Relaxed structures: MoRu4Al3

In MoRu4Al3, every Mo atom was replaced by Nb or Ta. Each began in the structure of MoRu4Al3, and the atoms and the lattice relaxed within its symmetry.

MoRu4Al3 (P4/mmm), relaxed in PBEsol (our DFT code):
{"group": "P4/mmm", "cell": {"a": 4.239, "c": 6.012}, "sites": [["Al", "1b", 0, 0, 0.5], ["Al", "1c", 0.5, 0.5, 0], ["Al", "1d", 0.5, 0.5, 0.5], ["Mo", "1a", 0, 0, 0], ["Ru", "4i", 0, 0.5, 0.2515]]}

MoRu4Al3 (P4/mmm), relaxed in LDA (GPAW):
{"group": "P4/mmm", "cell": {"a": 4.209, "c": 5.974}, "sites": [["Al", "1b", 0, 0, 0.5], ["Al", "1c", 0.5, 0.5, 0], ["Al", "1d", 0.5, 0.5, 0.5], ["Mo", "1a", 0, 0, 0], ["Ru", "4i", 0, 0.5, 0.2516]]}

MoRu4Al3 (P4/mmm), relaxed in LAK (VASP):
{"group": "P4/mmm", "cell": {"a": 4.297, "c": 6.077}, "sites": [["Al", "1b", 0, 0, 0.5], ["Al", "1c", 0.5, 0.5, 0], ["Al", "1d", 0.5, 0.5, 0.5], ["Mo", "1a", 0, 0, 0], ["Ru", "4i", 0, 0.5, 0.2523]]}

MoRu4Al3 (P4/mmm), relaxed in OFR2 (VASP):
{"group": "P4/mmm", "cell": {"a": 4.245, "c": 6.012}, "sites": [["Al", "1b", 0, 0, 0.5], ["Al", "1c", 0.5, 0.5, 0], ["Al", "1d", 0.5, 0.5, 0.5], ["Mo", "1a", 0, 0, 0], ["Ru", "4i", 0, 0.5, 0.2516]]}

MoRu4Al3 (P4/mmm), relaxed in HSE06 (our DFT code):
{"group": "P4/mmm", "cell": {"a": 4.235, "c": 6.001}, "sites": [["Al", "1b", 0, 0, 0.5], ["Al", "1c", 0.5, 0.5, 0], ["Al", "1d", 0.5, 0.5, 0.5], ["Mo", "1a", 0, 0, 0], ["Ru", "4i", 0, 0.5, 0.2508]]}

MoRu4Al3 (P4/mmm), relaxed in HISS (our DFT code):
{"group": "P4/mmm", "cell": {"a": 4.222, "c": 5.976}, "sites": [["Al", "1b", 0, 0, 0.5], ["Al", "1c", 0.5, 0.5, 0], ["Al", "1d", 0.5, 0.5, 0.5], ["Mo", "1a", 0, 0, 0], ["Ru", "4i", 0, 0.5, 0.2503]]}

MoRu4Al3 (P4/mmm), relaxed in AM05 (SIESTA):
{"group": "P4/mmm", "cell": {"a": 4.24, "c": 6.014}, "sites": [["Al", "1b", 0, 0, 0.5], ["Al", "1c", 0.5, 0.5, 0], ["Al", "1d", 0.5, 0.5, 0.5], ["Mo", "1a", 0, 0, 0], ["Ru", "4i", 0, 0.5, 0.2515]]}

NbRu4Al3 (P4/mmm), relaxed in PBEsol (our DFT code):
{"group": "P4/mmm", "cell": {"a": 4.272, "c": 6.033}, "sites": [["Al", "1b", 0, 0, 0.5], ["Al", "1c", 0.5, 0.5, 0], ["Al", "1d", 0.5, 0.5, 0.5], ["Nb", "1a", 0, 0, 0], ["Ru", "4i", 0, 0.5, 0.2557]]}

NbRu4Al3 (P4/mmm), relaxed in LAK (VASP):
{"group": "P4/mmm", "cell": {"a": 4.33, "c": 6.104}, "sites": [["Al", "1b", 0, 0, 0.5], ["Al", "1c", 0.5, 0.5, 0], ["Al", "1d", 0.5, 0.5, 0.5], ["Nb", "1a", 0, 0, 0], ["Ru", "4i", 0, 0.5, 0.2567]]}

NbRu4Al3 (P4/mmm), relaxed in OFR2 (VASP):
{"group": "P4/mmm", "cell": {"a": 4.275, "c": 6.035}, "sites": [["Al", "1b", 0, 0, 0.5], ["Al", "1c", 0.5, 0.5, 0], ["Al", "1d", 0.5, 0.5, 0.5], ["Nb", "1a", 0, 0, 0], ["Ru", "4i", 0, 0.5, 0.2559]]}

NbRu4Al3 (P4/mmm), relaxed in HSE06 (our DFT code):
{"group": "P4/mmm", "cell": {"a": 4.27, "c": 6.025}, "sites": [["Al", "1b", 0, 0, 0.5], ["Al", "1c", 0.5, 0.5, 0], ["Al", "1d", 0.5, 0.5, 0.5], ["Nb", "1a", 0, 0, 0], ["Ru", "4i", 0, 0.5, 0.2551]]}

NbRu4Al3 (P4/mmm), relaxed in HISS (our DFT code):
{"group": "P4/mmm", "cell": {"a": 4.257, "c": 6.007}, "sites": [["Al", "1b", 0, 0, 0.5], ["Al", "1c", 0.5, 0.5, 0], ["Al", "1d", 0.5, 0.5, 0.5], ["Nb", "1a", 0, 0, 0], ["Ru", "4i", 0, 0.5, 0.2548]]}

NbRu4Al3 (P4/mmm), relaxed in AM05 (SIESTA):
{"group": "P4/mmm", "cell": {"a": 4.273, "c": 6.035}, "sites": [["Al", "1b", 0, 0, 0.5], ["Al", "1c", 0.5, 0.5, 0], ["Al", "1d", 0.5, 0.5, 0.5], ["Nb", "1a", 0, 0, 0], ["Ru", "4i", 0, 0.5, 0.2557]]}

TaRu4Al3 (P4/mmm), relaxed in PBEsol (our DFT code):
{"group": "P4/mmm", "cell": {"a": 4.274, "c": 6.027}, "sites": [["Al", "1b", 0, 0, 0.5], ["Al", "1c", 0.5, 0.5, 0], ["Al", "1d", 0.5, 0.5, 0.5], ["Ru", "4i", 0, 0.5, 0.2556], ["Ta", "1a", 0, 0, 0]]}

TaRu4Al3 (P4/mmm), relaxed in LDA (GPAW):
{"group": "P4/mmm", "cell": {"a": 4.243, "c": 5.988}, "sites": [["Al", "1b", 0, 0, 0.5], ["Al", "1c", 0.5, 0.5, 0], ["Al", "1d", 0.5, 0.5, 0.5], ["Ru", "4i", 0, 0.5, 0.2556], ["Ta", "1a", 0, 0, 0]]}

TaRu4Al3 (P4/mmm), relaxed in LAK (VASP):
{"group": "P4/mmm", "cell": {"a": 4.33, "c": 6.096}, "sites": [["Al", "1b", 0, 0, 0.5], ["Al", "1c", 0.5, 0.5, 0], ["Al", "1d", 0.5, 0.5, 0.5], ["Ru", "4i", 0, 0.5, 0.2564], ["Ta", "1a", 0, 0, 0]]}

TaRu4Al3 (P4/mmm), relaxed in OFR2 (VASP):
{"group": "P4/mmm", "cell": {"a": 4.278, "c": 6.029}, "sites": [["Al", "1b", 0, 0, 0.5], ["Al", "1c", 0.5, 0.5, 0], ["Al", "1d", 0.5, 0.5, 0.5], ["Ru", "4i", 0, 0.5, 0.2558], ["Ta", "1a", 0, 0, 0]]}

TaRu4Al3 (P4/mmm), relaxed in HSE06 (our DFT code):
{"group": "P4/mmm", "cell": {"a": 4.275, "c": 6.021}, "sites": [["Al", "1b", 0, 0, 0.5], ["Al", "1c", 0.5, 0.5, 0], ["Al", "1d", 0.5, 0.5, 0.5], ["Ru", "4i", 0, 0.5, 0.2552], ["Ta", "1a", 0, 0, 0]]}

TaRu4Al3 (P4/mmm), relaxed in HISS (our DFT code):
{"group": "P4/mmm", "cell": {"a": 4.26, "c": 6.003}, "sites": [["Al", "1b", 0, 0, 0.5], ["Al", "1c", 0.5, 0.5, 0], ["Al", "1d", 0.5, 0.5, 0.5], ["Ru", "4i", 0, 0.5, 0.2549], ["Ta", "1a", 0, 0, 0]]}

TaRu4Al3 (P4/mmm), relaxed in AM05 (SIESTA):
{"group": "P4/mmm", "cell": {"a": 4.274, "c": 6.028}, "sites": [["Al", "1b", 0, 0, 0.5], ["Al", "1c", 0.5, 0.5, 0], ["Al", "1d", 0.5, 0.5, 0.5], ["Ru", "4i", 0, 0.5, 0.2555], ["Ta", "1a", 0, 0, 0]]}
